Relaxed structures: Ti3Al

In Ti3Al, a fraction x of the Al atoms was replaced by Hf. Every composition used one cell of 8 atoms with 2 of these sites, and the atoms and the lattice relaxed.

Ti3Al (P63/mmc), relaxed in optB88-vdW (VASP):
{"group": "P6_3/mmc", "cell": {"a": 5.722, "c": 4.645}, "sites": [["Al", "2c", "1/3", "2/3", 0.25], ["Ti", "6h", 0.1696, 0.3391, 0.75]]}

Ti3Al (P63/mmc), relaxed in TPSS (VASP):
{"group": "P6_3/mmc", "cell": {"a": 5.707, "c": 4.623}, "sites": [["Al", "2c", "1/3", "2/3", 0.25], ["Ti", "6h", 0.1696, 0.3391, 0.75]]}

Ti3Al (P63/mmc), relaxed in MS-PBEl (VASP):
{"group": "P6_3/mmc", "cell": {"a": 5.764, "c": 4.651}, "sites": [["Al", "2c", "1/3", "2/3", 0.25], ["Ti", "6h", 0.1687, 0.3373, 0.75]]}

Ti3Al (P63/mmc), relaxed in LDA (SIESTA):
{"group": "P6_3/mmc", "cell": {"a": 5.631, "c": 4.573}, "sites": [["Al", "2c", "1/3", "2/3", 0.25], ["Ti", "6h", 0.1693, 0.3386, 0.75]]}

Ti6HfAl (P-6m2), relaxed in optB88-vdW (VASP):
{"group": "P-6m2", "cell": {"a": 5.883, "c": 4.68}, "sites": [["Al", "1d", "1/3", "2/3", 0.5], ["Hf", "1a", 0, 0, 0], ["Ti", "3j", 0.0036, 0.5018, 0], ["Ti", "3k", 0.3384, 0.1692, 0.5]]}

Ti6HfAl (P-6m2), relaxed in TPSS (VASP):
{"group": "P-6m2", "cell": {"a": 5.864, "c": 4.668}, "sites": [["Al", "1d", "1/3", "2/3", 0.5], ["Hf", "1a", 0, 0, 0], ["Ti", "3j", 0.0028, 0.5014, 0], ["Ti", "3k", 0.3374, 0.1687, 0.5]]}

Ti6HfAl (P-6m2), relaxed in MS-PBEl (VASP):
{"group": "P-6m2", "cell": {"a": 5.914, "c": 4.701}, "sites": [["Al", "1d", "1/3", "2/3", 0.5], ["Hf", "1a", 0, 0, 0], ["Ti", "3j", 0.0029, 0.5014, 0], ["Ti", "3k", 0.3374, 0.1687, 0.5]]}

Ti6HfAl (P-6m2), relaxed in HSE06 (our DFT code):
{"group": "P-6m2", "cell": {"a": 5.909, "c": 4.675}, "sites": [["Al", "1d", "1/3", "2/3", 0.5], ["Hf", "1a", 0, 0, 0], ["Ti", "3j", 0.0038, 0.5019, 0], ["Ti", "3k", 0.3376, 0.1688, 0.5]]}

Ti6HfAl (P-6m2), relaxed in LDA (SIESTA):
{"group": "P-6m2", "cell": {"a": 5.779, "c": 4.603}, "sites": [["Al", "1d", "1/3", "2/3", 0.5], ["Hf", "1a", 0, 0, 0], ["Ti", "3j", 0.0026, 0.5013, 0], ["Ti", "3k", 0.3378, 0.1689, 0.5]]}

Ti3Hf (P63/mmc), relaxed in optB88-vdW (VASP):
{"group": "P6_3/mmc", "cell": {"a": 6.001, "c": 4.705}, "sites": [["Hf", "2c", "1/3", "2/3", 0.25], ["Ti", "6h", 0.1611, 0.3222, 0.75]]}

Ti3Hf (P63/mmc), relaxed in MS-PBEl (VASP):
{"group": "P6_3/mmc", "cell": {"a": 6.015, "c": 4.733}, "sites": [["Hf", "2c", "1/3", "2/3", 0.25], ["Ti", "6h", 0.1624, 0.3248, 0.75]]}

Ti3Hf (P63/mmc), relaxed in HSE06 (our DFT code):
{"group": "P6_3/mmc", "cell": {"a": 6.03, "c": 4.724}, "sites": [["Hf", "2c", "1/3", "2/3", 0.25], ["Ti", "6h", 0.1607, 0.3214, 0.75]]}

Ti3Hf (P63/mmc), relaxed in HISS (our DFT code):
{"group": "P6_3/mmc", "cell": {"a": 6.022, "c": 4.72}, "sites": [["Hf", "2c", "1/3", "2/3", 0.25], ["Ti", "6h", 0.1605, 0.3211, 0.75]]}
